Relaxed structures: Mg3Zn5O8

One point defect at a time was put into Mg3Zn5O8: Zn vacancy (site 1 of 3); Zn vacancy (site 3 of 3). The perfect cell has 32 atoms. Its lattice was held, and the atoms relaxed.

A neutral Zn vacancy (site 1 of 3) in Mg3Zn5O8 (Amm2), 32-atom cell, spin-polarized, relaxed in LDA (VASP):
31
Lattice="6.4003 0 0 -3.2001 -6.3805 -4.488 3.2001 6.3805 -4.488" pbc="T T T"
Zn 1.62 -0.02 -7.875
Zn 4.781 -0.02 -7.875
O 1.598 -1.585 -6.718
O 4.802 -1.585 -6.718
O 1.605 1.588 -6.75
O 4.795 1.588 -6.75
Mg 6.4 1.614 -5.654
Zn 3.2 -4.783 -5.596
Mg 0 -1.576 -5.614
Mg 3.2 -1.583 -5.611
Mg 3.2 1.594 -5.627
Zn 3.2 4.759 -5.58
O 0 -3.199 -4.516
O 3.2 -3.185 -4.481
O 3.2 0.009 -4.481
O 6.4 0.026 -4.518
O 3.2 3.171 -4.456
O 3.2 6.373 -4.482
O 0 -6.268 -4.419
O 6.4 3.038 -4.369
Zn -1.593 -3.191 -3.36
Zn 1.593 -3.191 -3.36
Mg 1.589 0.014 -3.368
Mg 4.811 0.014 -3.368
Zn 4.819 3.22 -3.368
Zn 7.981 3.22 -3.368
O 1.434 -1.614 -2.327
O 4.967 -1.614 -2.327
O 1.601 1.609 -2.221
O 4.799 1.609 -2.221
Zn 3.2 1.576 -1.118

A neutral Zn vacancy (site 3 of 3) in Mg3Zn5O8 (Amm2), 32-atom cell, spin-polarized, relaxed in LDA (VASP):
31
Lattice="6.4003 0 0 -3.2001 -6.3805 -4.488 3.2001 6.3805 -4.488" pbc="T T T"
Zn 1.6 -0.04 -7.876
Zn 4.8 -0.016 -7.876
O 1.6 1.576 -6.776
O 4.8 -1.585 -6.726
O 4.8 1.576 -6.74
O 1.6 -1.425 -6.638
Zn 0.011 -4.752 -5.608
Zn 3.189 -4.752 -5.608
Mg 0.003 -1.598 -5.624
Mg 3.197 -1.598 -5.624
Mg 3.194 1.562 -5.635
Mg 6.407 1.562 -5.635
Zn 3.196 4.753 -5.598
Zn 6.404 4.753 -5.598
O 3.028 3.174 -4.586
O 6.573 3.174 -4.586
O -0.005 -3.174 -4.468
O 3.205 -3.174 -4.468
O -0.001 -0.001 -4.476
O 3.201 -0.001 -4.476
Zn 1.6 -3.204 -3.355
Mg 1.6 0.009 -3.362
Mg 4.8 0.039 -3.377
Zn -1.6 -3.192 -3.345
Zn 8 3.202 -3.342
O 4.8 -1.571 -2.257
O 1.6 -1.594 -2.227
O 1.6 1.607 -2.211
O 4.8 1.479 -2.11
O 0.004 0.002 -0.021
O 3.196 0.002 -0.021
